Relaxed structures: GeBiGaTe4

Biaxial strain was applied to GeBiGaTe4 in the (0001) plane. Positive strain is tensile. Indices refer to the conventional cell of the ordered crystal (R3m). The atoms and the rest of the lattice relaxed, so that the only stress is the imposed one.

GeBiGaTe4 (R3m), -2% biaxial strain in the (0001) plane, relaxed in rev-vdW-DF2 (VASP):
{"group": "R3m", "cell": {"a": 4.142, "c": 41.156}, "sites": [["Bi", "3a", 0, 0, 0.4254], ["Ga", "3a", 0, 0, 0.5746], ["Ge", "3a", 0, 0, 0.9957], ["Te", "3a", 0, 0, 0.1377], ["Te", "3a", 0, 0, 0.2877], ["Te", "3a", 0, 0, 0.7047], ["Te", "3a", 0, 0, 0.8741]]}

GeBiGaTe4 (R3m), -1% biaxial strain in the (0001) plane, relaxed in rev-vdW-DF2 (VASP):
{"group": "R3m", "cell": {"a": 4.184, "c": 40.698}, "sites": [["Bi", "3a", 0, 0, 0.4255], ["Ga", "3a", 0, 0, 0.5744], ["Ge", "3a", 0, 0, 0.9958], ["Te", "3a", 0, 0, 0.1378], ["Te", "3a", 0, 0, 0.2877], ["Te", "3a", 0, 0, 0.7048], ["Te", "3a", 0, 0, 0.874]]}

GeBiGaTe4 (R3m), +1% biaxial strain in the (0001) plane, relaxed in rev-vdW-DF2 (VASP):
{"group": "R3m", "cell": {"a": 4.269, "c": 39.71}, "sites": [["Bi", "3a", 0, 0, 0.4258], ["Ga", "3a", 0, 0, 0.5739], ["Ge", "3a", 0, 0, 0.9959], ["Te", "3a", 0, 0, 0.1383], ["Te", "3a", 0, 0, 0.2877], ["Te", "3a", 0, 0, 0.705], ["Te", "3a", 0, 0, 0.8735]]}

GeBiGaTe4 (R3m), +2% biaxial strain in the (0001) plane, relaxed in rev-vdW-DF2 (VASP):
{"group": "R3m", "cell": {"a": 4.311, "c": 39.212}, "sites": [["Bi", "3a", 0, 0, 0.574], ["Ga", "3a", 0, 0, 0.4264], ["Ge", "3a", 0, 0, 0.0041], ["Te", "3a", 0, 0, 0.1268], ["Te", "3a", 0, 0, 0.2949], ["Te", "3a", 0, 0, 0.7123], ["Te", "3a", 0, 0, 0.8614]]}

GeBiGaTe4 (R3m), +2% biaxial strain in the (0001) plane, other dimensions held, relaxed in rev-vdW-DF2 (VASP):
{"group": "R3m", "cell": {"a": 4.311, "c": 40.216}, "sites": [["Bi", "3a", 0, 0, 0.5751], ["Ga", "3a", 0, 0, 0.4256], ["Ge", "3a", 0, 0, 0.004], ["Te", "3a", 0, 0, 0.1252], ["Te", "3a", 0, 0, 0.2951], ["Te", "3a", 0, 0, 0.7115], ["Te", "3a", 0, 0, 0.8636]]}
